Computed properties of CsCdBiBr6 (P312)

The starting structure is a calculated one from the Alexandria database (agm005070158).

Our DFT code relaxed the cell in HSE06, with our DFT code's soft PAW datasets, plane waves to 420 eV, Gaussian smearing of 0.02 eV. That geometry also served for r2SCAN+D3(BJ)-ATM+SOC (our DFT code). A copy was also relaxed with r2SCAN (our DFT code) and the machine-learned potential PET-OMAD-S.

Computing times, on virtual CPUs of a shared AMD EPYC server
Method | k-points | One run
HSE06 (our DFT code) | 4×4×3 | 2.2 min on 2 CPUs
HSE06 (VASP) | 2×2×2 | not given
r2SCAN (our DFT code) | 4×4×3 | 46 s on 1 CPU
MS1 (VASP) | 4×4×3 | not given
r2SCAN+D3(BJ)-ATM+SOC (our DFT code) | 4×4×3 | 81 s on 2 CPUs
PET-OMAD-S | n/a | under 1 s on 1 CPU
One run is the wall time to compute the 9-atom cell from scratch, at fixed geometry with those k-points, plus any analysis of its bands, orbitals and charges, which differs between methods. Semilocal runs correct the energies, forces and stresses of HSE06 (VASP) for a coarse k-mesh, and a single run's time leaves them out.

The formation energy's elemental references include the Br2 molecule.

Trigonal, P312 (No. 149), with a = 7.367 Å, c = 8.152 Å
Br 6l (0.0078, 0.3778, 0.300)
Cd 1d (1/3, 2/3, 1/2)
Cs 1a (0, 0, 0)
Bi 1f (2/3, 1/3, 1/2)

Cs has 6 Br at 3.68 Å; Cd has 6 Br at 2.80 Å; Bi has 6 Br at 2.87 Å.

Property | Method and value
Band gap (eV) | HSE06 gives 4.39, r2SCAN gives 3.97, r2SCAN+D3(BJ)-ATM+SOC gives 2.83
Formation energy (eV/atom) | HSE06 gives −1.208, r2SCAN gives −1.322, PET-OMAD-S gives −1.158
Volume per atom (Å³) | HSE06 gives 42.57, r2SCAN gives 41.96, PET-OMAD-S gives 40.48
Bulk modulus (GPa) | PET-OMAD-S gives 12
Harmonic-mean electron mass (m_e) | r2SCAN+D3(BJ)-ATM+SOC gives 1.900
Shear modulus (GPa) | PET-OMAD-S gives 5
Debye temperature from elasticity (K) | PET-OMAD-S gives 101
Highest TO phonon at Γ (cm⁻¹) | PET-OMAD-S gives 159

In HSE06 the gap is indirect; the conduction edge is mainly Bi p and Br p.

At 0 K, PBEsol in our DFT code finds no imaginary vibration at the zone centre.